Relaxed structures: Cu4ClI3

Shear strain was applied to Cu4ClI3 between [001] and [010]. The strain is the decrease of the right angle between them, in hundredths of a radian. Indices refer to the conventional cell of the ordered crystal (Cm). On the hexagonal axes of the simpler crystal in which Cl and I aren't told apart, [001] is of the type <10-10> and [010] is of the type <11-20>. Only the atoms relaxed in the strained cells.

Cu4ClI3 (Cm), +1.8% shear strain between [001] and [010], relaxed in PBEsol (VASP):
8
Lattice="-0.037 -4.1115 0 7.0411 0.0634 -0.0001 3.5033 2.0871 6.7209" pbc="T T T"
I 4.701 0.061 0.108
Cu 8.032 -1.98 2.508
Cu 4.79 0.042 2.674
Cl 5.835 -2.018 3.357
I 2.295 0.003 3.358
Cu 5.86 -2.006 5.685
Cu 9.331 0.081 5.889
I 4.705 0.061 6.664

Cu4ClI3 (Cm), +3.6% shear strain between [001] and [010], relaxed in PBEsol (VASP):
8
Lattice="-0.074 -4.1115 0 7.0411 0.1267 -0.0001 3.5218 2.1185 6.7209" pbc="T T T"
I 4.626 -3.989 0.109
Cu 8.016 -1.905 2.507
Cu 4.793 0.084 2.675
Cl 5.818 -1.981 3.357
I 2.297 0.005 3.358
Cu 5.84 -1.955 5.686
Cu 9.329 0.163 5.889
I 4.703 0.121 6.663

Cu4ClI3 (Cm), +5.4% shear strain between [001] and [010], relaxed in PBEsol (VASP):
8
Lattice="-0.111 -4.1115 0 7.0411 0.1901 -0.0001 3.5403 2.1498 6.7209" pbc="T T T"
I 4.587 -3.929 0.11
Cu 7.998 -1.829 2.506
Cu 4.797 0.127 2.675
Cl 5.802 -1.945 3.359
I 2.299 0.009 3.357
Cu 5.821 -1.905 5.687
Cu 9.325 0.243 5.887
I 4.7 0.182 6.663
